Relaxed structures: SrCuMnSe3

One point defect at a time was put into SrCuMnSe3: Mn-on-Cu antisite; Se vacancy (next to 3 Mn); Sr vacancy. The perfect cell has 24 atoms. Its lattice was held, and the atoms relaxed.

SrCuMnSe3 (P21/m), spin-polarized, relaxed in r2SCAN:
{"group": "P2_1/m", "cell": {"a": 8.113, "b": 3.977, "c": 8.787, "beta": 106.18}, "sites": [["Cu", "2e", 0.0774, 0.25, 0.5844], ["Mn", "2e", 0.3254, 0.75, 0.8481], ["Se", "2e", 0.109, 0.25, 0.8679], ["Se", "2e", 0.2391, 0.75, 0.5409], ["Se", "2e", 0.4492, 0.75, 0.149], ["Sr", "2e", 0.1995, 0.25, 0.2432]]}

A neutral Mn-on-Cu antisite in SrCuMnSe3 (P21/m), 24-atom cell, spin-polarized, relaxed in r2SCAN:
24
Lattice="0 -7.9549 0 8.1128 -3.9774 0.0541 -2.505 3.9774 8.4228" pbc="T T T"
Se 6.903 -10.936 1.147
Se 6.903 -6.963 1.147
Mn 5.092 -8.949 1.277
Se 3.271 -6.97 1.35
Mn 5.091 -4.972 1.321
Se 3.271 -2.974 1.35
Sr 1.038 -4.972 1.978
Sr 1.003 -0.994 2.036
Cu 6.425 -6.914 3.513
Cu 6.425 -3.03 3.513
Se 5.075 -8.949 3.944
Se 4.983 -4.972 3.916
Se 0.605 -2.935 4.526
Se 0.605 0.946 4.526
Cu -0.886 -0.994 4.922
Mn -0.745 -4.972 4.973
Sr 4.557 -6.94 6.424
Sr 4.557 -3.003 6.424
Se 2.296 -4.972 7.146
Mn 0.552 -2.925 7.229
Se 2.372 -0.994 7.195
Mn 0.552 0.937 7.229
Se -1.291 -0.994 7.302
Se -1.361 2.983 7.336

A neutral Mn-on-Cu antisite in SrCuMnSe3 (P21/m), 24-atom cell, spin-polarized, relaxed in PBEsol:
24
Lattice="0 -7.8249 0 7.7816 -3.9124 -0.05 -2.5104 3.9124 8.3621" pbc="T T T"
Se 6.649 -10.753 1.012
Se 6.649 -6.853 1.012
Mn 4.928 -8.803 1.229
Se 3.152 -6.866 1.217
Se 3.152 -2.915 1.217
Mn 4.926 -4.891 1.279
Sr 1.029 -4.891 2.065
Sr 0.978 -0.978 2.089
Cu 6.111 -6.811 3.352
Cu 6.111 -2.97 3.352
Se 4.728 -8.803 3.792
Se 4.652 -4.891 3.778
Se 0.584 -2.901 4.516
Se 0.584 0.945 4.516
Cu -0.907 -0.978 4.941
Mn -0.805 -4.891 4.956
Sr 4.246 -6.825 6.198
Sr 4.246 -2.956 6.198
Se 2.085 -4.891 7.101
Mn 0.396 -2.861 7.102
Se 2.165 -0.978 7.133
Mn 0.396 0.905 7.102
Se -1.373 -0.978 7.295
Se -1.427 2.934 7.296

A neutral Se vacancy (next to 3 Mn) in SrCuMnSe3 (P21/m), 24-atom cell, spin-polarized, relaxed in r2SCAN:
23
Lattice="0 -7.9549 0 8.1128 -3.9774 0.0541 -2.505 3.9774 8.4228" pbc="T T T"
Se 6.861 -10.872 1.137
Se 6.861 -7.027 1.137
Se 3.302 -7.036 1.195
Se 3.302 -2.907 1.195
Mn 5.062 -4.972 1.339
Mn 5.074 -8.949 1.537
Sr 0.962 -0.994 2.019
Sr 1.082 -4.972 2.055
Cu 6.468 -6.957 3.562
Cu 6.468 -2.986 3.562
Se 5.022 -4.972 3.984
Se 5.053 -8.949 4.054
Se 0.666 -2.981 4.536
Se 0.666 0.992 4.536
Cu -0.732 -4.972 4.888
Cu -0.795 -0.994 4.918
Sr 4.642 -7.046 6.404
Sr 4.642 -2.897 6.404
Mn 0.356 -2.804 7.109
Mn 0.356 0.816 7.109
Se 2.318 -0.994 7.17
Se -1.169 -4.972 7.297
Se -1.465 -0.994 7.298

A neutral Se vacancy (next to 3 Mn) in SrCuMnSe3 (P21/m), 24-atom cell, spin-polarized, relaxed in PBEsol:
23
Lattice="0 -7.8249 0 7.7816 -3.9124 -0.05 -2.5104 3.9124 8.3621" pbc="T T T"
Se 6.624 -10.68 1.014
Se 6.624 -6.926 1.014
Se 3.205 -6.955 1.059
Se 3.205 -2.826 1.059
Mn 4.921 -4.891 1.315
Mn 4.921 -8.803 1.447
Sr 1.123 -4.891 2.105
Sr 0.947 -0.978 2.079
Cu 6.162 -6.853 3.394
Cu 6.162 -2.928 3.394
Se 4.702 -4.891 3.836
Se 4.734 -8.803 3.902
Se 0.673 -2.932 4.521
Se 0.673 0.975 4.521
Cu -0.739 -4.891 4.937
Cu -0.823 -0.978 4.953
Sr 4.239 -6.912 6.183
Sr 4.239 -2.869 6.183
Mn 0.184 -2.781 6.978
Mn 0.184 0.825 6.978
Se 2.053 -0.978 7.158
Se -1.576 -0.978 7.27
Se -1.284 2.934 7.277

A neutral Sr vacancy in SrCuMnSe3 (P21/m), 24-atom cell, spin-polarized, relaxed in r2SCAN:
23
Lattice="0 -7.9549 0 8.1128 -3.9774 0.0541 -2.505 3.9774 8.4228" pbc="T T T"
Se 6.767 -6.954 1.144
Se 6.767 -2.989 1.144
Se 3.359 -7.006 1.242
Se 3.359 -2.937 1.242
Mn 5.065 -8.949 1.274
Mn 5.074 -4.972 1.284
Sr 0.994 -0.994 2.074
Cu 6.495 -6.958 3.548
Cu 6.495 -2.986 3.548
Se 5.067 -8.949 3.863
Se 5.048 -4.972 3.909
Se 0.573 -2.966 4.602
Se 0.573 0.977 4.602
Cu -0.782 -4.972 4.912
Cu -0.848 -0.994 5.021
Sr 4.613 -6.949 6.383
Sr 4.613 -2.995 6.383
Mn 0.486 -2.956 7.143
Mn 0.486 0.968 7.143
Se 2.268 -4.972 7.18
Se 2.364 -0.994 7.177
Se -1.348 2.983 7.325
Se -1.259 -0.994 7.413

A neutral Sr vacancy in SrCuMnSe3 (P21/m), 24-atom cell, spin-polarized, relaxed in PBEsol:
23
Lattice="0 -7.8249 0 7.7816 -3.9124 -0.05 -2.5104 3.9124 8.3621" pbc="T T T"
Se 6.537 -10.767 1.005
Se 6.537 -6.839 1.005
Se 3.234 -6.871 1.133
Se 3.234 -2.91 1.133
Mn 4.891 -8.803 1.229
Mn 4.91 -4.891 1.25
Sr 0.986 -0.978 2.159
Cu 6.179 -6.844 3.377
Cu 6.179 -2.937 3.377
Se 4.724 -8.803 3.724
Se 4.732 -4.891 3.749
Se 0.569 -2.942 4.577
Se 0.569 0.985 4.577
Cu -0.836 -4.891 4.95
Cu -0.842 -0.978 5.027
Sr 4.292 -6.836 6.149
Sr 4.292 -2.945 6.149
Mn 0.336 -2.908 7.025
Mn 0.336 0.952 7.025
Se 2.04 -4.891 7.138
Se 2.095 -0.978 7.153
Se -1.389 2.934 7.322
Se -1.344 -0.978 7.382
